NbIrCo4 (F-43m)

The starting structure is a calculated one from the Alexandria database (agm001173145).

Method
Structure relaxed by r2SCAN in our DFT code. Also run on that structure: PBEsol+SOC (VASP). Relaxed separately: the hybrid HSE06 (our DFT code) and PBEsol (our DFT code).

Computing times, on virtual CPUs of a shared AMD EPYC server
Method | k-points | One run
r2SCAN (our DFT code) | 10×10×10 | 74 s on 1 CPU
PBEsol (our DFT code) | 10×10×10 | 47 s on 1 CPU
PBEsol+SOC (VASP) | 10×10×10 | not given
r2SCAN+rVV10 (our DFT code) | 10×10×10 | 43 s on 1 CPU
HSE06 (our DFT code) | 8×8×8 | 50 s on 12 CPUs
HSEsol (our DFT code) | 8×8×8 | 64 s on 8 CPUs
PBEsol+DMFT (w2dynamics) | 16×16×16 | not given
One run is the wall time to compute the 6-atom cell from scratch, at fixed geometry with those k-points, plus any analysis of its bands, orbitals and charges, which differs between methods. DMFT's k-points and times are for primitive cells, which can have fewer atoms, and one run covers its bands and all the iterations of its loop.

r2SCAN tends to overstate a metal's moments. HSE06 tends to make a metal's bands too wide and its moments too large, so a GGA is often nearer to measurement. The density of states is a broadened average over interpolated bands, and can be 20% or more from the value at the Fermi level itself. The spins were started parallel, and another order may lie lower.

Structure
The crystal is cubic (F-43m). Its primitive cell in JSON:
{"lattice_angstrom": [[0.0, 3.337, 3.337], [3.337, 0.0, 3.337], [3.337, 3.337, 0.0]], "species": ["Co", "Co", "Co", "Co", "Nb", "Ir"], "fractional": [[0.3754, 0.8739, 0.3754], [0.3754, 0.3754, 0.8739], [0.3754, 0.3754, 0.3754], [0.8739, 0.3754, 0.3754], [0.0, 0.0, 0.0], [0.75, 0.75, 0.75]]}

Properties
Property | Method and value
Formation energy (eV/atom) | r2SCAN gives −0.201, HSE06 gives −0.239, PBEsol gives −0.183
Spin moment per atom (μB) | r2SCAN gives 1.25, HSE06 gives 1.32, PBEsol gives 0.91, PBEsol+SOC gives 0.94
Volume per atom (Å³) | r2SCAN gives 12.39, HSE06 gives 12.78, PBEsol gives 11.94
Bulk modulus (GPa) | PBEsol gives 249
Density of states at E_F (states/eV per atom) | r2SCAN gives 0.88, HSE06 gives 0.45, PBEsol gives 1.59, PBEsol+SOC gives 1.54
Shear modulus (GPa) | PBEsol gives 109
Debye temperature from elasticity (K) | PBEsol gives 437

It has no band gap in r2SCAN, and the states at the Fermi level are mainly Co d. It has none in HSE06 or HSEsol either. Dynamical mean-field theory (PBEsol+DMFT in w2dynamics; U = 7.3 eV and J = 0.88 eV on Co d; U = 3 eV and J = 0.48 eV on Nb d) describes the paramagnet at 600 K. Such results depend on U and J. The paramagnet is a Fermi liquid. It has a mass enhancement of 1.8 and no large unscreened d moment.

Stability
At 0 K, r2SCAN finds no imaginary vibration at the zone centre.